Relaxed structures: NaLi2CuO2

Biaxial strain was applied to NaLi2CuO2 in the (001) plane. Positive strain is tensile. Indices refer to the conventional cell of the ordered crystal (I4mm). The atoms and the rest of the lattice relaxed, so that the only stress is the imposed one.

NaLi2CuO2 (I4mm), -3% biaxial strain in the (001) plane, relaxed in PBEsol (VASP):
{"group": "I4mm", "cell": {"a": 3.507, "c": 10.856}, "sites": [["Cu", "2a", 0, 0, 0.0113], ["Li", "4b", 0, 0.5, 0.2309], ["Na", "2a", 0, 0, 0.4035], ["O", "2a", 0, 0, 0.1757], ["O", "2a", 0, 0, 0.8427]]}

NaLi2CuO2 (I4mm), -1.5% biaxial strain in the (001) plane, relaxed in PBEsol (VASP):
{"group": "I4mm", "cell": {"a": 3.562, "c": 10.741}, "sites": [["Cu", "2a", 0, 0, 0.011], ["Li", "4b", 0, 0.5, 0.2305], ["Na", "2a", 0, 0, 0.4046], ["O", "2a", 0, 0, 0.1773], ["O", "2a", 0, 0, 0.8413]]}

NaLi2CuO2 (I4mm), +1.5% biaxial strain in the (001) plane, relaxed in PBEsol (VASP):
{"group": "I4mm", "cell": {"a": 3.67, "c": 10.508}, "sites": [["Cu", "2a", 0, 0, 0.01], ["Li", "4b", 0, 0.5, 0.2298], ["Na", "2a", 0, 0, 0.4076], ["O", "2a", 0, 0, 0.1801], ["O", "2a", 0, 0, 0.8378]]}

NaLi2CuO2 (I4mm), +3% biaxial strain in the (001) plane, relaxed in PBEsol (VASP):
{"group": "I4mm", "cell": {"a": 3.724, "c": 10.388}, "sites": [["Cu", "2a", 0, 0, 0.0094], ["Li", "4b", 0, 0.5, 0.2296], ["Na", "2a", 0, 0, 0.4092], ["O", "2a", 0, 0, 0.1815], ["O", "2a", 0, 0, 0.8357]]}

NaLi2CuO2 (I4mm), +3% biaxial strain in the (001) plane, other dimensions held, relaxed in PBEsol (VASP):
{"group": "I4mm", "cell": {"a": 3.724, "c": 10.624}, "sites": [["Cu", "2a", 0, 0, 0.0105], ["Li", "4b", 0, 0.5, 0.2293], ["Na", "2a", 0, 0, 0.4068], ["O", "2a", 0, 0, 0.1798], ["O", "2a", 0, 0, 0.8395]]}
